Monoclinic MoTi7N8 from first principles

MoTi7N8 was modelled from ZrTi7N8 (P2/m; itself made from TiN by substitution) by replacing Zr by Mo.

Method
We optimised the atoms and lattice with plane-wave PBEsol in VASP, keeping the symmetry. For comparison we relaxed it with the machine-learned potential PET-OMAD-S.

Computing times, on virtual CPUs of a shared server
Method | k-points | One run
PBEsol (VASP) | 6×10×3 | 2.6 min on 6 CPUs
LAK (VASP) | 6×10×3 | 4.2 min on 8 CPUs
PET-OMAD-S | n/a | under 1 s on 1 CPU
One run is the wall time to compute the 16-atom cell from scratch, at fixed geometry with those k-points, plus any analysis of its bands, orbitals and charges, which differs between methods.

The density of states is a broadened average over interpolated bands, and can be 20% or more from the value at the Fermi level itself.

Structure
The crystal is monoclinic (P2/m). Its primitive cell in extended XYZ format, in Å:
16
Lattice="-0.9015 0 -5.0911 0 2.9798 0 9.882 0 0.0197" pbc="T T T"
N 5.85 0 -1.939
N 3.54 1.49 -0.665
N 0.453 0 -4.447
N 8.087 1.49 -3.153
N 5.44 1.49 -4.406
N 3.13 0 -3.132
N 0.894 1.49 -1.918
N 8.527 0 -0.624
Ti 6.783 0 -3.813
Ti 4.49 1.49 -2.536
Ti 2.198 0 -1.258
Ti 0 1.49 0
Ti 7.149 1.49 -1.237
Ti 1.831 1.49 -3.834
Ti -0.451 0 -2.546
Mo 4.941 0 0.01

Properties
Property | PBEsol | PET-OMAD-S
Formation energy (eV/atom) | −1.765 | −1.757
Volume per atom (Å³) | 9.37 | 9.35
Bulk modulus (GPa) | n/a | 283
Density of states within 0.4 eV of E_F (states/eV per atom) | 0.42 | n/a

It has no band gap in PBEsol, and the states at the Fermi level are mainly Ti d. The tight-binding model GFN1-xTB disagrees on the bulk modulus, giving 193 GPa.

Stability
At 0 K, PET-OMAD-S finds it unstable, with imaginary vibration at the zone centre (down to 174i cm⁻¹).